Crystal record: AgGaBr4 (I-4)

This crystal was derived from LiGaI4 (I-4) by replacing I by Br, then replacing Li by Ag.

How was it computed?
Structure relaxed by PBEsol in the program GPAW. Relaxed separately: the hybrid HSE06 (VASP), the machine-learned potential PET-OMat-S+D3(BJ) and r2SCAN (VASP).

Computing times, on virtual CPUs of a shared Intel Xeon server
Method | k-points | One run
PBEsol (GPAW) | 6×6×6 | 2.4 min on 2 CPUs
r2SCAN (VASP) | 6×6×6 | not given
TM (VASP) | 6×6×6 | not given
RS-DDH (VASP) | 3×3×3 | not given
HSE06 (VASP) | 3×3×3 | not given
PET-OMat-S+D3(BJ) | n/a | under 1 s on 1 CPU
One run is the wall time to compute the 6-atom cell from scratch, at fixed geometry with those k-points, plus any analysis of its bands, orbitals and charges, which differs between methods. One run of RS-DDH (VASP) leaves out the run for its permittivity. Semilocal runs correct the energies, forces and stresses of HSE06 (VASP) for a coarse k-mesh, and a single run's time leaves them out.

The formation energy's elemental references include the Br2 molecule. The HSE06 k-mesh is coarse, which can put its gap about 0.05 eV off.

Where are the atoms?
Tetragonal, I-4 (No. 82), with a = 6.009 Å, c = 10.707 Å
Ag 2a (0, 0, 0)
Ga 2d (1/2, 0, 1/4)
Br 8g (0.290, 0.249, 0.1260)

Ga has 4 Br at 2.36 Å; Ag has 4 Br at 2.66 Å.

What is known of its stability?
At 0 K, PBEsol finds no imaginary vibration at the zone centre.

What does the calculation predict?
Property | PBEsol | HSE06 | PET-OMat-S+D3(BJ) | r2SCAN
Band gap (eV) | 2.57 | 4.21 | n/a | 3.27
Formation energy (eV/atom) | −0.804 | −0.902 | −0.911 | −0.935
Volume per atom (Å³) | 32.22 | 36.07 | 31.37 | 33.23
Bulk modulus (GPa) | 7 | n/a | 12 | 8
Harmonic-mean electron mass (m_e) | 0.390 | 0.437 | n/a | 0.425
Shear modulus (GPa) | 4 | n/a | 5 | 4
Debye temperature from elasticity (K) | 99 | n/a | 113 | 96
Highest TO phonon at Γ (cm⁻¹) | 273 | n/a | 258 | 267

In PBEsol the gap is nearly direct; the valence edge is mainly Br p and Ag d; the conduction edge is mainly Br p, Ga s and Br s. In VASP, PBEsol gives a highest TO phonon at Γ of 251 cm⁻¹.